Relaxed structures: Ga6NP3As2

In Ga6NP3As2, one P atom in 6 (site 1 of 3) was replaced by S, Se or Te. All runs used one cell of 24 atoms, in which the atoms and the lattice relaxed.

Ga6NP3As2 (P1), relaxed in r2SCAN (our DFT code):
24
Lattice="-0.0006 7.6042 0.0003 2.194 -3.8025 -6.2175 -9.8468 1.9018 0.0088" pbc="T T T"
Ga -7.662 1.902 -6.167
Ga -7.662 5.704 -6.167
P 1.044 -1.901 -5.498
P 1.044 1.902 -5.498
As -2.167 -0.001 -5.444
As -5.424 1.902 -5.352
As -2.167 3.801 -5.443
As -5.424 5.704 -5.352
Ga 1.046 -1.901 -3.152
Ga 1.045 1.901 -3.152
Ga -2.39 0 -2.931
Ga -5.19 1.901 -2.938
Ga -2.39 3.802 -2.931
Ga -5.19 5.703 -2.938
P -6.495 0 -2.38
P -6.495 3.802 -2.38
P -0.072 0 -2.296
N -3.295 1.901 -2.288
P -0.072 3.802 -2.296
N -3.295 5.703 -2.288
Ga -3.272 1.9 -0.277
Ga -3.272 5.702 -0.277
Ga -6.572 3.803 -0.087
Ga -6.572 7.605 -0.086

Ga6NP3As2 (P1), relaxed in PBEsol (our DFT code):
24
Lattice="-0.0007 7.5859 0.0004 2.189 -3.7935 -6.2073 -9.8255 1.8974 0.0084" pbc="T T T"
Ga -7.643 1.898 -6.153
Ga -7.644 5.691 -6.153
P 1.038 -1.896 -5.49
P 1.038 1.897 -5.49
As -2.159 -0.002 -5.43
As -2.16 3.791 -5.43
As -5.408 1.897 -5.339
As -5.408 5.69 -5.339
Ga 1.038 -1.896 -3.149
Ga 1.038 1.897 -3.148
Ga -2.39 0 -2.92
Ga -5.175 1.897 -2.93
Ga -2.39 3.793 -2.919
Ga -5.176 5.69 -2.929
P -6.485 0 -2.387
P -6.485 3.793 -2.387
P -0.074 0 -2.289
N -3.283 1.896 -2.287
P -0.074 3.793 -2.289
N -3.283 5.689 -2.286
Ga -3.264 1.896 -0.28
Ga -3.265 5.689 -0.28
Ga -6.557 3.794 -0.095
Ga -6.557 7.587 -0.095

Ga6NP3As2 (P1), relaxed in vdW-DF3-opt2 (Quantum ESPRESSO):
24
Lattice="-0.0006 7.632 0.0003 2.2034 -3.8165 -6.2406 -9.8819 1.9088 0.0114" pbc="T T T"
Ga -7.681 1.909 -6.182
Ga -7.682 5.725 -6.182
P 1.049 -1.908 -5.521
As -2.171 -0.001 -5.463
P 1.049 1.908 -5.521
As -2.172 3.815 -5.463
As -5.437 1.908 -5.368
As -5.437 5.724 -5.367
Ga 1.045 -1.908 -3.167
Ga 1.045 1.908 -3.167
Ga -2.397 0 -2.942
Ga -5.211 1.908 -2.947
Ga -2.397 3.816 -2.942
Ga -5.211 5.724 -2.947
P -6.523 0 -2.391
P -6.523 3.816 -2.391
P -0.07 0.001 -2.301
N -3.306 1.908 -2.297
P -0.07 3.817 -2.3
N -3.306 5.724 -2.297
Ga -3.285 1.908 -0.276
Ga -3.285 5.724 -0.276
Ga -6.595 3.816 -0.086
Ga -6.596 7.632 -0.086

Ga6NP3As2 (P1), relaxed in r2SCAN+D3(BJ)+SOC (our DFT code):
24
Lattice="-0.0006 7.5693 0.0002 2.1816 -3.785 -6.1896 -9.7987 1.8931 0.0062" pbc="T T T"
Ga -7.626 1.894 -6.141
Ga -7.626 5.679 -6.141
P 1.037 -1.891 -5.473
P 1.037 1.893 -5.472
As -2.156 -0.001 -5.416
As -2.156 3.783 -5.416
As -5.397 1.893 -5.33
As -5.398 5.678 -5.33
Ga 1.038 -1.892 -3.137
Ga 1.038 1.892 -3.137
Ga -2.381 0 -2.917
Ga -5.165 1.892 -2.927
Ga -2.381 3.785 -2.917
Ga -5.165 5.677 -2.927
P -6.466 0 -2.375
P -6.466 3.785 -2.375
P -0.074 0 -2.286
N -3.276 1.892 -2.281
P -0.074 3.785 -2.286
N -3.276 5.677 -2.281
Ga -3.256 1.891 -0.276
Ga -3.256 5.676 -0.276
Ga -6.539 3.786 -0.091
Ga -6.54 7.571 -0.09

Ga6NP3As2 (P1), relaxed in HSE06 (our DFT code):
24
Lattice="0.0001 7.6197 -0.0001 2.1952 -3.8098 -6.2285 -9.8626 1.9048 0.0056" pbc="T T T"
Ga -7.676 1.905 -6.178
Ga -7.676 5.715 -6.178
P 1.042 -1.905 -5.509
As -2.171 0 -5.455
P 1.042 1.905 -5.509
As -2.171 3.81 -5.455
As -5.432 1.904 -5.363
As -5.432 5.714 -5.363
Ga 1.045 -1.905 -3.158
Ga 1.045 1.905 -3.158
Ga -2.394 0 -2.938
Ga -5.195 1.905 -2.942
Ga -2.394 3.81 -2.938
Ga -5.195 5.715 -2.942
P -6.505 0 -2.389
P -6.505 3.81 -2.389
P -0.074 0 -2.299
N -3.299 1.905 -2.294
P -0.074 3.81 -2.299
N -3.299 5.715 -2.294
Ga -3.279 1.905 -0.283
Ga -3.279 5.715 -0.283
Ga -6.585 3.809 -0.089
Ga -6.585 7.619 -0.089

S substituting for P (site 1 of 3) in Ga6NP3As2 (P1), 1 in 6, relaxed in r2SCAN (our DFT code):
24
Lattice="-0.0011 7.6685 0.0005 2.2123 -3.8349 -6.1941 -9.9107 1.9186 0.0148" pbc="T T T"
Ga 2.192 0.008 -6.163
Ga 2.196 3.825 -6.159
P 1.072 -1.919 -5.483
P 1.059 1.918 -5.483
As -5.45 -1.896 -5.366
As -2.128 -0.002 -5.39
As -5.454 1.897 -5.369
As -2.13 3.835 -5.4
Ga 0.901 5.755 -3.16
Ga 1.049 1.915 -3.143
Ga -5.158 1.984 -2.957
Ga -5.156 5.689 -2.956
Ga -2.484 0.001 -2.866
Ga -2.477 3.828 -2.872
S -6.521 0 -2.372
P -6.536 3.836 -2.372
P -0.091 0.017 -2.298
N -3.325 1.876 -2.272
P -0.089 3.818 -2.304
N -3.323 5.794 -2.27
Ga -3.3 1.918 -0.271
Ga -3.301 5.752 -0.27
Ga -6.541 3.835 -0.072
Ga -6.562 7.669 -0.021

S substituting for P (site 1 of 3) in Ga6NP3As2 (P1), 1 in 6, relaxed in PBEsol (our DFT code):
24
Lattice="0.0047 7.6415 0.0017 2.2051 -3.8207 -6.181 -9.8892 1.9043 0.0154" pbc="T T T"
Ga 2.186 0.01 -6.141
Ga 2.192 3.814 -6.137
P 1.063 -1.909 -5.466
P 1.049 1.913 -5.468
As -5.44 -1.889 -5.357
As -2.122 -0.004 -5.367
As -5.44 1.89 -5.357
As -2.12 3.819 -5.382
Ga 1.041 1.907 -3.133
Ga 0.914 5.729 -3.142
Ga -5.141 5.661 -2.953
Ga -2.472 -0.007 -2.854
Ga -5.145 1.974 -2.949
Ga -2.472 3.808 -2.862
S -6.51 -0.005 -2.383
P -6.526 3.822 -2.377
P -0.094 0.015 -2.287
N -3.304 1.88 -2.27
P -0.096 3.8 -2.293
N -3.304 5.751 -2.27
Ga -3.29 1.912 -0.27
Ga -3.292 5.725 -0.272
Ga -6.522 3.822 -0.08
Ga -6.541 7.641 -0.034

S substituting for P (site 1 of 3) in Ga6NP3As2 (P1), 1 in 6, relaxed in vdW-DF3-opt2 (Quantum ESPRESSO):
24
Lattice="-0.0007 7.6947 0.0005 2.2243 -3.848 -6.2173 -9.9507 1.9246 0.0201" pbc="T T T"
Ga 2.209 0.008 -6.18
Ga -7.738 5.764 -6.155
P 1.078 -1.925 -5.504
P 1.063 1.925 -5.506
As -5.465 -1.901 -5.384
As -2.129 -0.002 -5.405
As -5.469 1.901 -5.385
As -2.131 3.848 -5.414
Ga 1.05 1.921 -3.156
Ga 0.91 5.774 -3.169
Ga -5.183 1.989 -2.966
Ga -5.181 5.709 -2.966
Ga -2.49 0 -2.878
Ga -2.485 3.842 -2.878
S -6.555 0 -2.385
P -6.567 3.848 -2.382
P -0.092 0.018 -2.302
N -3.334 1.886 -2.28
P -0.087 3.83 -2.308
N -3.334 5.809 -2.28
Ga -3.316 1.924 -0.268
Ga -3.318 5.771 -0.268
Ga -6.562 3.848 -0.071
Ga -6.584 7.695 -0.018

S substituting for P (site 1 of 3) in Ga6NP3As2 (P1), 1 in 6, relaxed in r2SCAN+D3(BJ)+SOC (our DFT code):
24
Lattice="-0.0011 7.6325 0.0004 2.2005 -3.8169 -6.1654 -9.8617 1.9095 0.0135" pbc="T T T"
Ga 2.18 0.008 -6.134
Ga 2.185 3.808 -6.13
P 1.066 -1.91 -5.455
P 1.052 1.909 -5.457
As -2.115 -0.002 -5.361
As -2.119 3.817 -5.371
As -5.423 -1.887 -5.343
As -5.428 1.888 -5.346
Ga 1.041 1.907 -3.127
Ga 0.901 5.727 -3.142
Ga -2.472 0 -2.852
Ga -5.134 1.974 -2.946
Ga -2.47 3.811 -2.856
Ga -5.132 5.662 -2.944
S -6.493 0 -2.367
P -6.507 3.818 -2.365
P -0.092 0.016 -2.288
N -3.305 1.866 -2.264
P -0.092 3.8 -2.294
N -3.304 5.767 -2.262
Ga -3.281 1.908 -0.269
Ga -3.284 5.725 -0.268
Ga -6.506 3.817 -0.074
Ga -6.528 7.633 -0.025

S substituting for P (site 1 of 3) in Ga6NP3As2 (P1), 1 in 6, relaxed in HSE06 (our DFT code):
24
Lattice="-0.0011 7.6858 -0.0013 2.216 -3.8422 -6.2071 -9.9283 1.9228 0.0142" pbc="T T T"
Ga 2.197 0.01 -6.179
Ga 2.202 3.834 -6.176
P 1.076 -1.923 -5.5
P 1.061 1.923 -5.498
As -5.457 -1.899 -5.375
As -2.124 -0.001 -5.401
As -5.461 1.902 -5.378
As -2.127 3.847 -5.408
Ga 0.898 -1.918 -3.172
Ga 1.052 1.92 -3.152
Ga -5.165 1.985 -2.961
Ga -5.164 5.704 -2.96
Ga -2.498 0.002 -2.868
Ga -2.493 3.843 -2.87
S -6.534 0.002 -2.373
P -6.547 3.844 -2.377
P -0.094 0.019 -2.307
N -3.334 1.872 -2.277
P -0.092 3.827 -2.314
N -3.333 5.815 -2.277
Ga -3.306 1.919 -0.28
Ga -3.308 5.766 -0.278
Ga -6.547 3.844 -0.071
Ga -6.568 7.687 -0.022

Se substituting for P (site 1 of 3) in Ga6NP3As2 (P1), 1 in 6, relaxed in r2SCAN (our DFT code):
24
Lattice="-0.0018 7.6964 0.0005 2.22 -3.8491 -6.2164 -9.9424 1.9264 0.0156" pbc="T T T"
Ga 2.2 0.01 -6.178
Ga -4.363 3.849 -6.182
Ga 2.203 3.837 -6.178
P 1.065 -1.925 -5.517
P 1.063 1.925 -5.5
As -5.465 -1.9 -5.378
As -2.131 -0.002 -5.406
As -5.47 1.901 -5.383
As -2.123 3.848 -5.42
Ga 0.834 -1.92 -3.197
Ga 1.054 1.922 -3.154
Ga -5.152 2.039 -2.98
Ga -5.138 5.662 -2.975
Ga -2.494 0.008 -2.873
Ga -2.471 3.835 -2.881
Se -6.57 -0.001 -2.404
P -6.556 3.853 -2.374
P -0.103 0.027 -2.303
N -3.325 1.921 -2.285
P -0.097 3.823 -2.305
N -3.312 5.777 -2.278
Ga -3.315 1.931 -0.283
Ga -3.308 5.765 -0.274
Ga -6.555 3.849 -0.066

Se substituting for P (site 1 of 3) in Ga6NP3As2 (P1), 1 in 6, relaxed in PBEsol (our DFT code):
24
Lattice="0.0043 7.6694 0.0017 2.212 -3.8348 -6.2018 -9.9227 1.9118 0.0143" pbc="T T T"
Ga 2.193 0.012 -6.154
Ga -4.352 3.835 -6.18
Ga 2.198 3.826 -6.153
P 1.053 -1.916 -5.5
P 1.053 1.92 -5.483
As -5.457 -1.892 -5.37
As -2.127 -0.004 -5.384
As -5.458 1.893 -5.371
As -2.114 3.832 -5.4
Ga 0.835 5.752 -3.181
Ga 1.049 1.913 -3.144
Ga -5.138 2.027 -2.972
Ga -5.122 5.635 -2.972
Ga -2.484 0.001 -2.862
Ga -2.462 3.815 -2.87
Se -6.562 -0.006 -2.418
P -6.545 3.838 -2.38
P -0.109 0.027 -2.291
N -3.306 1.913 -2.284
P -0.101 3.803 -2.291
N -3.292 5.745 -2.278
Ga -3.307 1.924 -0.284
Ga -3.3 5.742 -0.276
Ga -6.537 3.835 -0.076

Se substituting for P (site 1 of 3) in Ga6NP3As2 (P1), 1 in 6, relaxed in vdW-DF3-opt2 (Quantum ESPRESSO):
24
Lattice="-0.0009 7.7213 0.0006 2.2313 -3.8614 -6.2389 -9.9824 1.9315 0.02" pbc="T T T"
Ga -7.766 1.942 -6.173
Ga -4.374 3.86 -6.205
Ga -7.762 5.782 -6.173
P 1.069 -1.931 -5.538
P 1.067 1.932 -5.522
As -5.481 -1.905 -5.397
As -2.133 -0.002 -5.421
As -5.485 1.905 -5.4
As -2.124 3.86 -5.434
Ga 0.838 -1.926 -3.206
Ga 1.056 1.928 -3.167
Ga -5.178 2.041 -2.989
Ga -5.164 5.683 -2.985
Ga -2.501 0.007 -2.884
Ga -2.477 3.847 -2.889
Se -6.604 -0.001 -2.417
P -6.586 3.865 -2.384
P -0.104 0.029 -2.307
N -3.336 1.928 -2.295
P -0.095 3.833 -2.308
N -3.323 5.793 -2.288
Ga -3.331 1.937 -0.281
Ga -3.326 5.784 -0.272
Ga -6.576 3.861 -0.066

Se substituting for P (site 1 of 3) in Ga6NP3As2 (P1), 1 in 6, relaxed in r2SCAN+D3(BJ)+SOC (our DFT code):
24
Lattice="-0.0018 7.6601 0.0004 2.2082 -3.8309 -6.1872 -9.8937 1.9173 0.0139" pbc="T T T"
Ga -4.341 3.831 -6.158
Ga 2.188 0.01 -6.149
Ga 2.192 3.819 -6.148
P 1.059 -1.916 -5.49
P 1.057 1.916 -5.473
As -5.439 -1.891 -5.355
As -2.119 -0.002 -5.376
As -5.444 1.892 -5.36
As -2.111 3.83 -5.391
Ga 0.829 -1.91 -3.181
Ga 1.046 1.914 -3.138
Ga -5.128 2.029 -2.969
Ga -5.114 5.636 -2.963
Ga -2.483 0.008 -2.858
Ga -2.463 3.818 -2.867
Se -6.541 -0.001 -2.4
P -6.527 3.835 -2.367
P -0.105 0.027 -2.292
N -3.306 1.909 -2.277
P -0.1 3.804 -2.295
N -3.293 5.752 -2.27
Ga -3.297 1.921 -0.282
Ga -3.291 5.739 -0.272
Ga -6.521 3.831 -0.069

Se substituting for P (site 1 of 3) in Ga6NP3As2 (P1), 1 in 6, relaxed in HSE06 (our DFT code):
24
Lattice="-0.0017 7.7117 -0.0009 2.2241 -3.8557 -6.2293 -9.9606 1.9301 0.0153" pbc="T T T"
Ga 2.205 0.011 -6.194
Ga 2.209 3.844 -6.195
Ga -4.366 3.858 -6.195
P 1.068 -1.929 -5.533
P 1.066 1.929 -5.515
As -5.473 -1.902 -5.387
As -2.127 -0.001 -5.416
As -5.477 1.905 -5.392
As -2.12 3.858 -5.429
Ga 0.831 -1.923 -3.208
Ga 1.055 1.926 -3.164
Ga -5.159 2.042 -2.984
Ga -5.147 5.674 -2.978
Ga -2.508 0.01 -2.872
Ga -2.486 3.846 -2.882
Se -6.582 0 -2.406
P -6.569 3.86 -2.378
P -0.106 0.028 -2.312
N -3.334 1.922 -2.291
P -0.1 3.83 -2.314
N -3.322 5.793 -2.284
Ga -3.321 1.934 -0.291
Ga -3.315 5.778 -0.282
Ga -6.561 3.857 -0.064

Te substituting for P (site 1 of 3) in Ga6NP3As2 (P1), 1 in 6, relaxed in r2SCAN (our DFT code):
24
Lattice="0.0034 7.7584 -0.0021 2.23 -3.8765 -6.2522 -9.9924 1.9351 0.0169" pbc="T T T"
Ga -7.775 1.955 -6.192
Ga 2.216 3.868 -6.217
Ga -4.373 3.879 -6.133
P 1.054 -1.934 -5.577
P 1.073 1.943 -5.534
As -2.1 3.874 -5.458
As -2.141 -0.002 -5.428
As -5.489 1.916 -5.406
As -5.488 5.838 -5.398
Ga 0.73 -1.928 -3.259
Ga 1.062 1.94 -3.178
Ga -5.15 2.128 -3.013
Ga -5.113 5.623 -3.001
Ga -2.512 0.05 -2.889
Ga -2.453 3.861 -2.89
Te -6.629 -0.009 -2.446
P -6.595 3.883 -2.375
P -0.118 0.047 -2.319
N -3.333 2.039 -2.304
P -0.1 3.846 -2.314
N -3.3 5.688 -2.287
Ga -3.34 1.962 -0.301
Ga -3.318 5.782 -0.287
Ga -6.582 3.872 -0.053

Te substituting for P (site 1 of 3) in Ga6NP3As2 (P1), 1 in 6, relaxed in PBEsol (our DFT code):
24
Lattice="-0.0002 7.7275 0.0004 2.225 -3.8641 -6.2373 -9.969 1.9321 0.0152" pbc="T T T"
Ga -7.76 1.949 -6.171
Ga -7.759 5.783 -6.176
Ga -4.365 3.863 -6.126
P 1.046 -1.93 -5.563
P 1.064 1.934 -5.515
As -5.474 -1.905 -5.386
As -2.124 -0.004 -5.409
As -5.477 1.902 -5.395
As -2.095 3.86 -5.429
Ga 0.713 -1.923 -3.251
Ga 1.056 1.931 -3.166
Ga -5.135 2.114 -3.008
Ga -5.098 5.614 -2.995
Ga -2.514 0.024 -2.869
Ga -2.458 3.841 -2.88
Te -6.633 -0.007 -2.457
P -6.575 3.871 -2.382
P -0.13 0.049 -2.306
N -3.318 1.984 -2.305
P -0.11 3.824 -2.301
N -3.28 5.733 -2.286
Ga -3.332 1.947 -0.306
Ga -3.312 5.774 -0.283
Ga -6.554 3.861 -0.065

Te substituting for P (site 1 of 3) in Ga6NP3As2 (P1), 1 in 6, relaxed in vdW-DF3-opt2 (Quantum ESPRESSO):
24
Lattice="0.0009 7.7771 -0.0004 2.2431 -3.8879 -6.2767 -10.0347 1.9431 0.0214" pbc="T T T"
Ga -7.8 1.961 -6.202
Ga -4.387 3.888 -6.157
Ga -7.8 5.819 -6.209
P 1.058 -1.941 -5.601
P 1.077 1.947 -5.554
As -2.105 3.884 -5.468
As -5.504 -1.921 -5.415
As -2.139 -0.003 -5.446
As -5.505 1.917 -5.424
Ga 0.719 -1.933 -3.273
Ga 1.067 1.944 -3.19
Ga -5.176 2.127 -3.025
Ga -5.137 5.649 -3.012
Ga -2.525 0.031 -2.895
Ga -2.463 3.866 -2.9
Te -6.676 -0.008 -2.462
P -6.618 3.895 -2.387
P -0.124 0.051 -2.319
N -3.346 2.015 -2.316
P -0.103 3.849 -2.314
N -3.307 5.745 -2.298
Ga -3.358 1.964 -0.301
Ga -3.338 5.805 -0.281
Ga -6.6 3.884 -0.055

Te substituting for P (site 1 of 3) in Ga6NP3As2 (P1), 1 in 6, relaxed in r2SCAN+D3(BJ)+SOC (our DFT code):
24
Lattice="0.0017 7.7148 -0.0011 2.2183 -3.856 -6.2243 -9.9446 1.9265 0.0141" pbc="T T T"
Ga -7.74 1.944 -6.167
Ga 2.204 3.846 -6.187
Ga -4.354 3.857 -6.108
P 1.047 -1.925 -5.551
P 1.067 1.931 -5.506
As -5.466 -1.907 -5.376
As -2.13 -0.002 -5.402
As -5.465 1.904 -5.384
As -2.092 3.853 -5.426
Ga 0.72 -1.919 -3.244
Ga 1.055 1.928 -3.161
Ga -5.125 2.113 -3.002
Ga -5.089 5.599 -2.992
Ga -2.504 0.034 -2.872
Ga -2.447 3.839 -2.88
Te -6.608 -0.007 -2.439
P -6.562 3.863 -2.37
P -0.125 0.046 -2.307
N -3.314 2.003 -2.298
P -0.105 3.821 -2.303
N -3.278 5.692 -2.282
Ga -3.323 1.948 -0.301
Ga -3.301 5.758 -0.283
Ga -6.548 3.853 -0.059

Te substituting for P (site 1 of 3) in Ga6NP3As2 (P1), 1 in 6, relaxed in HSE06 (our DFT code):
24
Lattice="0.0041 7.7657 -0.0032 2.2341 -3.8791 -6.2639 -10.011 1.9361 0.017" pbc="T T T"
Ga -7.789 1.956 -6.205
Ga 2.222 3.872 -6.231
Ga -4.378 3.883 -6.145
P 1.057 -1.936 -5.59
P 1.075 1.945 -5.547
As -2.1 3.879 -5.465
As -2.137 0 -5.437
As -5.497 1.917 -5.414
As -5.496 5.846 -5.407
Ga 0.729 -1.93 -3.268
Ga 1.064 1.942 -3.187
Ga -5.157 2.126 -3.016
Ga -5.121 5.63 -3.006
Ga -2.524 0.048 -2.887
Ga -2.466 3.866 -2.893
Te -6.645 -0.01 -2.448
P -6.607 3.886 -2.38
P -0.121 0.049 -2.325
N -3.339 2.027 -2.31
P -0.104 3.849 -2.321
N -3.308 5.711 -2.293
Ga -3.346 1.96 -0.307
Ga -3.325 5.79 -0.294
Ga -6.587 3.875 -0.053
